Relaxed structures: Cd2As2O7

The outermost plane of O on both faces of a (110) film of Cd2As2O7 was replaced by S or Se. The film has 22 atoms in its cell. They relaxed, at the in-plane lattice that an earlier step gave it.

A (110) film of Cd2As2O7, about 11 Å thick, relaxed in PBEsol (VASP):
22
Lattice="4.9061 0.0006 0 -0.7 5.6913 0 0 0 22.7771" pbc="T T F"
O 0.93 3.366 6.381
O 4.304 0.968 6.695
Cd 2.372 4.881 7.105
As -0.026 2.398 7.395
O 3.677 3.375 8.142
O 1.083 1.998 8.738
O 1.621 5.187 9.15
As 1.454 0.74 9.929
Cd 3.104 3.774 10.297
O 0.059 0.091 10.632
O 2.374 1.715 10.973
O -0.271 3.022 11.804
O 2.044 4.646 12.145
Cd 3.905 0.963 12.48
As 0.649 3.996 12.848
O -0.218 5.241 13.627
O 1.019 2.739 14.039
O 3.332 1.362 14.635
As 2.129 2.338 15.382
Cd 3.937 5.548 15.672
O 2.704 3.769 16.082
O 1.173 1.37 16.396

A (110) film of Cd2As2O7, about 11 Å thick, with S for the outermost O, relaxed in PBEsol (VASP):
22
Lattice="4.9061 0.0006 0 -0.7 5.6913 0 0 0 23.016" pbc="T T F"
S 0.857 3.332 5.886
O 4.081 0.872 6.861
Cd 2.342 4.736 7.239
As -0.122 2.263 7.479
O 3.75 3.323 8.348
O 1.169 1.834 8.647
O 1.625 5.078 9.31
As 1.461 0.694 9.979
Cd 3.133 3.768 10.472
O 0.029 0.123 10.676
O 2.355 1.7 11.018
O -0.253 3.036 11.998
O 2.074 4.614 12.34
Cd 3.876 0.969 12.544
As 0.642 4.042 13.037
O -0.222 5.349 13.706
O 0.933 2.903 14.369
O 3.259 1.415 14.668
As 2.225 2.474 15.537
Cd 4.667 0.001 15.777
O 2.927 3.866 16.155
S 1.245 1.405 17.13

A (110) film of Cd2As2O7, about 11 Å thick, with Se for the outermost O, relaxed in PBEsol (VASP):
22
Lattice="4.9061 0.0006 0 -0.7 5.6913 0 0 0 23.016" pbc="T T F"
Se 0.835 3.373 5.719
O 4.001 0.883 6.859
Cd 2.373 4.701 7.25
As -0.141 2.242 7.468
O 3.781 3.316 8.38
O 1.188 1.772 8.579
O 1.625 5.042 9.319
As 1.464 0.677 9.953
Cd 3.138 3.766 10.494
O 0.021 0.13 10.651
O 2.351 1.693 10.989
O -0.249 3.043 12.027
O 2.081 4.606 12.365
Cd 3.87 0.971 12.522
As 0.639 4.06 13.063
O -0.223 5.386 13.697
O 0.914 2.965 14.437
O 3.228 1.422 14.636
As 2.244 2.495 15.548
Cd 4.636 0.036 15.766
O 3.007 3.854 16.157
Se 1.267 1.364 17.297
